Relaxed structures: Ti3In3Al2

The outermost plane of Al on both faces of a (10-10) film of Ti3In3Al2 was replaced by Ga, Rh or Sn. The film has 16 atoms in its cell. They relaxed, at the in-plane lattice that an earlier step gave it.

A (10-10) film of Ti3In3Al2, about 13 Å thick (on the ordered crystal's own axes), relaxed in PBEsol:
16
Lattice="7.3855 0 0 0 3.067 0 0 0 24.4892" pbc="T T F"
Ti 2.215 0 6.704
Al 0.064 1.534 6.79
In 4.591 1.534 7.389
Ti 6.624 0 8.982
In 1.875 1.534 9.1
In 4.58 1.534 10.552
Al 7.374 1.534 11.156
Ti 2.22 0 11.644
Ti 5.913 0 12.845
Al 3.681 1.534 13.333
In 0.887 1.534 13.937
In 5.568 1.534 15.389
Ti 2.931 0 15.508
In 0.898 1.534 17.1
Al 3.757 1.534 17.699
Ti 5.908 0 17.785

A (10-10) film of Ti3In3Al2, about 13 Å thick (on the ordered crystal's own axes), with Ga for the outermost Al, relaxed in PBEsol:
16
Lattice="7.3855 0 0 0 3.067 0 0 0 24.0795" pbc="T T F"
Ti 2.173 0 6.521
Ga 0.077 1.534 6.625
In 4.577 1.534 7.165
Ti 6.623 0 8.754
In 1.901 1.534 8.921
In 4.591 1.534 10.344
Al 7.375 1.534 10.942
Ti 2.225 0 11.45
Ti 5.917 0 12.629
Al 3.683 1.534 13.138
In 0.898 1.534 13.735
In 5.593 1.534 15.159
Ti 2.931 0 15.325
In 0.884 1.534 16.914
Ga 3.77 1.534 17.455
Ti 5.866 0 17.558

A (10-10) film of Ti3In3Al2, about 13 Å thick (on the ordered crystal's own axes), with Rh for the outermost Al, relaxed in PBEsol:
16
Lattice="7.3855 0 0 0 3.067 0 0 0 24.0795" pbc="T T F"
Ti 1.848 0 6.521
Rh 7.364 1.534 6.841
In 4.536 1.534 6.963
Ti 6.743 0 8.738
In 2.036 1.534 8.928
In 4.677 1.534 10.344
Al 0.055 1.534 10.964
Ti 2.283 0 11.435
Ti 5.976 0 12.644
Al 3.748 1.534 13.116
In 0.984 1.534 13.735
In 5.729 1.534 15.152
Ti 3.05 0 15.341
In 0.843 1.534 17.116
Rh 3.671 1.534 17.239
Ti 5.541 0 17.559

A (10-10) film of Ti3In3Al2, about 13 Å thick (on the ordered crystal's own axes), with Sn for the outermost Al, relaxed in PBEsol:
16
Lattice="7.3855 0 0 0 3.067 0 0 0 24.0795" pbc="T T F"
Sn 7.289 1.534 6.246
Ti 2.181 0 6.547
In 4.532 1.534 7.166
Ti 6.694 0 8.755
In 1.935 1.534 8.94
In 4.627 1.534 10.337
Al 0.024 1.534 10.933
Ti 2.26 0 11.47
Ti 5.953 0 12.61
Al 3.717 1.534 13.146
In 0.934 1.534 13.742
In 5.628 1.534 15.14
Ti 3.001 0 15.324
In 0.839 1.534 16.914
Ti 5.874 0 17.532
Sn 3.597 1.534 17.834
